Relaxed structures: Pb3Si5

Shear strain was applied to Pb3Si5 between [001] and [010]. The strain is the decrease of the right angle between them, in hundredths of a radian. Only the atoms relaxed in the strained cells.

Pb3Si5 (Amm2), +1.2% shear strain between [001] and [010], relaxed in PBEsol:
{"group": "Pm", "cell": {"a": 7.526, "b": 3.95, "c": 7.611, "beta": 110.72}, "sites": [["Pb", "1a", 0.2494, 0, 0.7449], ["Pb", "1a", 0.7719, 0, 0.2229], ["Pb", "1b", 0.5987, 0.5, 0.407], ["Si", "1a", 0.1438, 0, 0.3605], ["Si", "1a", 0.6367, 0, 0.8547], ["Si", "1b", 0.1083, 0.5, 0.8964], ["Si", "1b", 0.2199, 0.5, 0.2305], ["Si", "1b", 0.7711, 0.5, 0.7831]]}

Pb3Si5 (Amm2), +2.4% shear strain between [001] and [010], relaxed in PBEsol:
{"group": "Pm", "cell": {"a": 7.484, "b": 3.95, "c": 7.654, "beta": 110.73}, "sites": [["Pb", "1a", 0.2463, 0, 0.7419], ["Pb", "1a", 0.7689, 0, 0.2203], ["Pb", "1b", 0.602, 0.5, 0.4103], ["Si", "1a", 0.1427, 0, 0.3587], ["Si", "1a", 0.6351, 0, 0.8537], ["Si", "1b", 0.1109, 0.5, 0.8986], ["Si", "1b", 0.222, 0.5, 0.2314], ["Si", "1b", 0.7721, 0.5, 0.7852]]}

Pb3Si5 (Amm2), +3.6% shear strain between [001] and [010], relaxed in PBEsol:
{"group": "Pm", "cell": {"a": 7.441, "b": 3.95, "c": 7.696, "beta": 110.73}, "sites": [["Pb", "1a", 0.2433, 0, 0.7391], ["Pb", "1a", 0.7659, 0, 0.2177], ["Pb", "1b", 0.6052, 0.5, 0.4132], ["Si", "1a", 0.1416, 0, 0.357], ["Si", "1a", 0.6337, 0, 0.8528], ["Si", "1b", 0.1135, 0.5, 0.9008], ["Si", "1b", 0.2237, 0.5, 0.2322], ["Si", "1b", 0.7731, 0.5, 0.787]]}
